Relaxed structures: CdZnSe2

In CdZnSe2, one Se atom in 18 (next to 1 Cd and 3 Zn) was replaced by Cl or Bi. All runs used one cell of 36 atoms, in which the atoms and the lattice relaxed.

CdZnSe2 (C2), relaxed in r2SCAN:
{"group": "C2", "cell": {"a": 5.882, "b": 17.77, "c": 5.885, "beta": 90.05}, "sites": [["Cd", "2a", 0, 0.334, 0], ["Cd", "2a", 0, 0.6623, 0], ["Cd", "2b", 0, 0.8373, 0.5], ["Se", "4c", 0.2378, 0.2444, 0.2657], ["Se", "4c", 0.2382, 0.0784, 0.7375], ["Se", "4c", 0.2484, 0.4271, 0.7543], ["Zn", "2a", 0, 0.0033, 0], ["Zn", "2b", 0, 0.1611, 0.5], ["Zn", "2b", 0, 0.5022, 0.5]]}

CdZnSe2 (C2), relaxed in PBEsol:
{"group": "C2", "cell": {"a": 5.841, "b": 17.636, "c": 5.845, "beta": 90.05}, "sites": [["Cd", "2a", 0, 0.334, 0], ["Cd", "2a", 0, 0.6624, 0], ["Cd", "2b", 0, 0.8372, 0.5], ["Se", "4c", 0.2382, 0.2446, 0.2654], ["Se", "4c", 0.2385, 0.0785, 0.7377], ["Se", "4c", 0.2485, 0.4269, 0.7542], ["Zn", "2a", 0, 0.0032, 0], ["Zn", "2b", 0, 0.1613, 0.5], ["Zn", "2b", 0, 0.502, 0.5]]}

Cl substituting for Se (next to 1 Cd and 3 Zn) in CdZnSe2 (C2), 1 in 18, relaxed in r2SCAN:
36
Lattice="5.9339 -0.0029 -5.9231 -2.9339 -8.905 -5.8945 -2.9535 8.9186 -5.9052" pbc="T T T"
Cd 0.048 -2.921 -14.761
Se 1.594 -4.572 -13.387
Cl 1.417 1.407 -13.381
Se -1.439 -1.289 -13.277
Cd 2.988 -2.974 -11.827
Cd -2.929 -2.946 -11.814
Cd -2.957 2.911 -11.832
Zn -0.06 -0.021 -11.717
Se 1.529 -1.294 -10.374
Se 1.592 -7.526 -10.256
Se -4.412 -1.287 -10.341
Se -1.387 1.443 -10.265
Se 1.412 4.346 -10.259
Se -1.526 -4.544 -10.24
Zn 2.89 -5.938 -8.958
Zn -2.825 -0.055 -8.956
Cd 0.029 -2.896 -8.854
Zn 2.982 0.049 -8.856
Zn 0.024 -8.863 -8.847
Zn 0.046 2.875 -8.834
Se -1.528 -7.51 -7.461
Se 1.585 -4.549 -7.455
Se 1.438 1.396 -7.453
Se -1.4 4.353 -7.497
Se 4.452 -1.289 -7.366
Se -1.474 -1.294 -7.341
Zn -2.923 -8.837 -5.904
Cd 2.992 -2.931 -5.902
Zn 0.03 0.068 -5.907
Cd 2.971 2.903 -5.9
Cd -2.887 2.964 -5.845
Se 1.505 -1.293 -4.457
Se -1.406 1.379 -4.362
Se -1.518 -4.551 -4.32
Zn 0.002 2.873 -2.97
Cd 0.017 -2.87 -2.939

Cl substituting for Se (next to 1 Cd and 3 Zn) in CdZnSe2 (C2), 1 in 18, relaxed in PBEsol:
36
Lattice="5.8915 -0.0029 -5.8787 -2.9155 -8.8329 -5.8529 -2.9335 8.8449 -5.8622" pbc="T T T"
Cd 0.043 -2.901 -14.656
Se 1.576 -4.533 -13.287
Cl 1.407 1.399 -13.288
Se -1.432 -1.286 -13.183
Cd 2.965 -2.955 -11.738
Cd -2.91 -2.92 -11.726
Cd -2.937 2.888 -11.748
Zn -0.056 -0.013 -11.641
Se -4.386 -1.284 -10.266
Se 1.516 -1.29 -10.3
Se 1.576 -7.466 -10.184
Se -1.516 -4.503 -10.168
Se -1.382 1.434 -10.191
Se 1.4 4.314 -10.186
Zn 2.884 -5.904 -8.876
Zn -2.821 -0.042 -8.879
Zn 0.022 -8.795 -8.784
Cd 0.025 -2.871 -8.792
Zn 2.957 0.043 -8.792
Zn 0.043 2.852 -8.77
Se -1.518 -7.448 -7.406
Se 1.567 -4.508 -7.403
Se 1.43 1.387 -7.395
Se -1.39 4.324 -7.442
Se -1.467 -1.29 -7.287
Se 4.418 -1.285 -7.314
Zn -2.906 -8.769 -5.862
Cd 2.965 -2.91 -5.862
Zn 0.028 0.062 -5.866
Cd 2.952 2.881 -5.854
Cd -2.862 2.947 -5.8
Se 1.492 -1.288 -4.424
Se -1.506 -4.513 -4.292
Se -1.398 1.367 -4.331
Cd 0.014 -2.849 -2.921
Zn 0.001 2.852 -2.949

Bi substituting for Se (next to 1 Cd and 3 Zn) in CdZnSe2 (C2), 1 in 18, spin-polarized, relaxed in r2SCAN:
36
Lattice="5.8965 -0.0323 -5.9542 -2.8883 -8.8867 -5.9438 -3.0114 8.9439 -5.9685" pbc="T T T"
Cd 0.048 -2.827 -14.873
Se 1.577 -4.539 -13.53
Bi 1.385 1.443 -13.549
Se -1.436 -1.218 -13.369
Cd -2.972 2.934 -11.907
Zn -0.002 0.029 -11.712
Cd 2.958 2.929 -11.66
Se -4.386 -1.29 -10.53
Se 1.552 -7.498 -10.417
Se -1.533 -4.533 -10.378
Se 1.509 -1.361 -10.391
Se -1.419 1.45 -10.348
Se 1.317 4.42 -10.245
Zn 2.899 -5.928 -9.05
Zn -2.865 -0.018 -9.006
Zn 0.076 -8.841 -8.93
Cd -0.004 -2.949 -8.91
Zn 2.954 -0.005 -8.897
Zn -0.046 2.874 -8.884
Se -1.475 -7.493 -7.515
Se 1.547 -4.535 -7.529
Se 1.384 1.379 -7.535
Se -1.511 4.324 -7.524
Se -1.424 -1.297 -7.447
Se 4.424 -1.344 -7.405
Zn -2.884 -8.826 -5.955
Cd -2.939 -2.888 -6.014
Cd 2.912 2.896 -6.008
Cd -0.039 5.941 -6.044
Cd 2.953 -2.977 -5.938
Zn 0.022 0.041 -5.944
Se -1.53 -4.471 -4.46
Se 1.497 -1.316 -4.468
Se -1.367 1.363 -4.339
Cd 0.002 -2.917 -2.966
Zn 0.017 2.88 -2.971

Bi substituting for Se (next to 1 Cd and 3 Zn) in CdZnSe2 (C2), 1 in 18, spin-polarized, relaxed in PBEsol (doubtful):
36
Lattice="5.8163 -0.006 -5.8578 -2.9279 -8.884 -5.8864 -2.9731 8.9172 -5.9137" pbc="T T T"
Cd -0.048 -2.837 -14.686
Se 1.472 -4.511 -13.335
Bi 1.319 1.457 -13.339
Se -1.541 -1.254 -13.215
Zn 2.881 -8.83 -11.754
Cd -2.993 2.915 -11.788
Cd -0.062 5.952 -11.768
Zn -0.085 -0.043 -11.63
Cd 2.92 2.935 -11.612
Se -4.417 -1.303 -10.403
Se 1.444 -7.47 -10.281
Se -1.582 -4.519 -10.23
Se 1.428 -1.347 -10.243
Se -1.45 1.442 -10.238
Se 1.325 4.421 -10.15
Zn 2.819 -5.926 -8.942
Zn -2.871 -0.077 -8.932
Zn -0.018 -8.835 -8.829
Cd -0.045 -2.957 -8.78
Zn 2.891 0.027 -8.791
Zn -0.05 2.894 -8.816
Se -1.468 4.363 -7.469
Se -1.532 -7.482 -7.418
Se 1.501 -4.53 -7.414
Se 1.335 1.401 -7.445
Se -1.461 -1.292 -7.344
Se 4.346 -1.313 -7.305
Cd -2.962 -2.902 -5.94
Zn -0.011 0.065 -5.867
Cd 2.851 2.901 -5.922
Cd -0.045 5.914 -5.948
Se -1.547 -4.463 -4.404
Se 1.459 -1.3 -4.425
Se -1.37 1.393 -4.29
Cd -0.013 -2.903 -2.943
Zn 0.008 2.881 -2.92
